Relaxed structures: La2Au4Ga3Al

In La2Au4Ga3Al, one Au atom in 12 (site 2 of 3) was replaced by Zn or Pd. All runs used one cell of 30 atoms, in which the atoms and the lattice relaxed.

La2Au4Ga3Al (C222), relaxed in r2SCAN:
{"group": "C222", "cell": {"a": 6.29, "b": 6.321, "c": 10.47}, "sites": [["Al", "2d", 0, 0, 0.5], ["Au", "2a", 0, 0, 0], ["Au", "2b", 0, 0.5, 0], ["Au", "4k", 0.25, 0.25, 0.3733], ["Ga", "2c", 0, 0.5, 0.5], ["Ga", "4k", 0.25, 0.25, 0.1312], ["La", "4k", 0.25, 0.25, 0.7531]]}

La2Au4Ga3Al (C222), relaxed in HISS:
{"group": "C222", "cell": {"a": 6.28, "b": 6.312, "c": 10.48}, "sites": [["Al", "2d", 0, 0, 0.5], ["Au", "2a", 0, 0, 0], ["Au", "2b", 0, 0.5, 0], ["Au", "4k", 0.25, 0.25, 0.3733], ["Ga", "2c", 0, 0.5, 0.5], ["Ga", "4k", 0.25, 0.25, 0.1312], ["La", "4k", 0.25, 0.25, 0.7518]]}

La2Au4Ga3Al (C222), relaxed in HSE06:
{"group": "C222", "cell": {"a": 6.292, "b": 6.328, "c": 10.495}, "sites": [["Al", "2d", 0, 0, 0.5], ["Au", "2a", 0, 0, 0], ["Au", "2b", 0, 0.5, 0], ["Au", "4k", 0.25, 0.25, 0.3734], ["Ga", "2c", 0, 0.5, 0.5], ["Ga", "4k", 0.25, 0.25, 0.1315], ["La", "4k", 0.25, 0.25, 0.7524]]}

Zn substituting for Au (site 2 of 3) in La2Au4Ga3Al (C222), 1 in 12, relaxed in r2SCAN:
{"group": "C222", "cell": {"a": 6.279, "b": 18.832, "c": 10.509}, "sites": [["Al", "2d", 0, 0, 0.5], ["Al", "4h", 0, 0.3316, 0.5], ["Au", "2a", 0, 0, 0], ["Au", "4g", 0, 0.1651, 0], ["Au", "4g", 0, 0.3373, 0], ["Au", "4k", 0.25, 0.25, 0.3685], ["Au", "8l", 0.2497, 0.0843, 0.625], ["Ga", "2c", 0, 0.5, 0.5], ["Ga", "4h", 0, 0.1686, 0.5], ["Ga", "4k", 0.25, 0.25, 0.1268], ["Ga", "8l", 0.2476, 0.4188, 0.8661], ["La", "4k", 0.25, 0.25, 0.7569], ["La", "8l", 0.2495, 0.0829, 0.2482], ["Zn", "2b", 0, 0.5, 0]]}

Zn substituting for Au (site 2 of 3) in La2Au4Ga3Al (C222), 1 in 12, relaxed in PBEsol:
{"group": "C222", "cell": {"a": 6.232, "b": 18.694, "c": 10.416}, "sites": [["Al", "2d", 0, 0, 0.5], ["Al", "4h", 0, 0.3316, 0.5], ["Au", "2a", 0, 0, 0], ["Au", "4g", 0, 0.1646, 0], ["Au", "4g", 0, 0.3369, 0], ["Au", "4k", 0.25, 0.25, 0.3679], ["Au", "8l", 0.2497, 0.0843, 0.6255], ["Ga", "2c", 0, 0.5, 0.5], ["Ga", "4h", 0, 0.1686, 0.5], ["Ga", "4k", 0.25, 0.25, 0.127], ["Ga", "8l", 0.2469, 0.4189, 0.8659], ["La", "4k", 0.25, 0.25, 0.7571], ["La", "8l", 0.2494, 0.0831, 0.2482], ["Zn", "2b", 0, 0.5, 0]]}

Zn substituting for Au (site 2 of 3) in La2Au4Ga3Al (C222), 1 in 12, relaxed in HISS:
{"group": "C222", "cell": {"a": 6.268, "b": 18.814, "c": 10.524}, "sites": [["Al", "2d", 0, 0, 0.5], ["Al", "4h", 0, 0.3316, 0.5], ["Au", "2a", 0, 0, 0], ["Au", "4g", 0, 0.1654, 0], ["Au", "4g", 0, 0.3368, 0], ["Au", "4k", 0.25, 0.25, 0.3686], ["Au", "8l", 0.2497, 0.0842, 0.6248], ["Ga", "2c", 0, 0.5, 0.5], ["Ga", "4h", 0, 0.1686, 0.5], ["Ga", "4k", 0.25, 0.25, 0.1273], ["Ga", "8l", 0.2494, 0.4181, 0.8657], ["La", "4k", 0.25, 0.25, 0.7553], ["La", "8l", 0.2497, 0.0828, 0.2496], ["Zn", "2b", 0, 0.5, 0]]}

Zn substituting for Au (site 2 of 3) in La2Au4Ga3Al (C222), 1 in 12, relaxed in HSE06:
{"group": "C222", "cell": {"a": 6.284, "b": 18.858, "c": 10.539}, "sites": [["Al", "2d", 0, 0, 0.5], ["Al", "4h", 0, 0.3315, 0.5], ["Au", "2a", 0, 0, 0], ["Au", "4g", 0, 0.1653, 0], ["Au", "4g", 0, 0.3372, 0], ["Au", "4k", 0.25, 0.25, 0.3684], ["Au", "8l", 0.2497, 0.0843, 0.6246], ["Ga", "2c", 0, 0.5, 0.5], ["Ga", "4h", 0, 0.1687, 0.5], ["Ga", "4k", 0.25, 0.25, 0.1272], ["Ga", "8l", 0.2496, 0.4181, 0.8653], ["La", "4k", 0.25, 0.25, 0.7561], ["La", "8l", 0.2496, 0.083, 0.2494], ["Zn", "2b", 0, 0.5, 0]]}

Pd substituting for Au (site 2 of 3) in La2Au4Ga3Al (C222), 1 in 12, relaxed in r2SCAN:
{"group": "C222", "cell": {"a": 6.325, "b": 18.782, "c": 10.463}, "sites": [["Al", "2d", 0, 0, 0.5], ["Al", "4h", 0, 0.3334, 0.5], ["Au", "2a", 0, 0, 0], ["Au", "4g", 0, 0.1673, 0], ["Au", "4g", 0, 0.3363, 0], ["Au", "4k", 0.25, 0.25, 0.3725], ["Au", "8l", 0.2498, 0.4167, 0.6281], ["Ga", "2c", 0, 0.5, 0.5], ["Ga", "4h", 0, 0.1666, 0.5], ["Ga", "4k", 0.25, 0.25, 0.1299], ["Ga", "8l", 0.247, 0.4186, 0.8713], ["La", "4k", 0.25, 0.25, 0.7535], ["La", "8l", 0.2491, 0.0835, 0.2469], ["Pd", "2b", 0, 0.5, 0]]}

Pd substituting for Au (site 2 of 3) in La2Au4Ga3Al (C222), 1 in 12, relaxed in HISS:
{"group": "C222", "cell": {"a": 6.322, "b": 18.789, "c": 10.445}, "sites": [["Al", "2d", 0, 0, 0.5], ["Al", "4h", 0, 0.3343, 0.5], ["Au", "2a", 0, 0, 0], ["Au", "4g", 0, 0.1686, 0], ["Au", "4g", 0, 0.3351, 0], ["Au", "4k", 0.25, 0.25, 0.3748], ["Au", "8l", 0.2495, 0.4172, 0.6294], ["Ga", "2c", 0, 0.5, 0.5], ["Ga", "4h", 0, 0.1656, 0.5], ["Ga", "4k", 0.25, 0.25, 0.1319], ["Ga", "8l", 0.2477, 0.4178, 0.8732], ["La", "4k", 0.25, 0.25, 0.7502], ["La", "8l", 0.2485, 0.0836, 0.2477], ["Pd", "2b", 0, 0.5, 0]]}

Pd substituting for Au (site 2 of 3) in La2Au4Ga3Al (C222), 1 in 12, relaxed in HSE06:
{"group": "C222", "cell": {"a": 6.337, "b": 18.809, "c": 10.47}, "sites": [["Al", "2d", 0, 0, 0.5], ["Al", "4h", 0, 0.3339, 0.5], ["Au", "2a", 0, 0, 0], ["Au", "4g", 0, 0.1677, 0], ["Au", "4g", 0, 0.3353, 0], ["Au", "4k", 0.25, 0.25, 0.3738], ["Au", "8l", 0.2497, 0.417, 0.6288], ["Ga", "2c", 0, 0.5, 0.5], ["Ga", "4h", 0, 0.166, 0.5], ["Ga", "4k", 0.25, 0.25, 0.1312], ["Ga", "8l", 0.2466, 0.4183, 0.8722], ["La", "4k", 0.25, 0.25, 0.7516], ["La", "8l", 0.2488, 0.0835, 0.2474], ["Pd", "2b", 0, 0.5, 0]]}
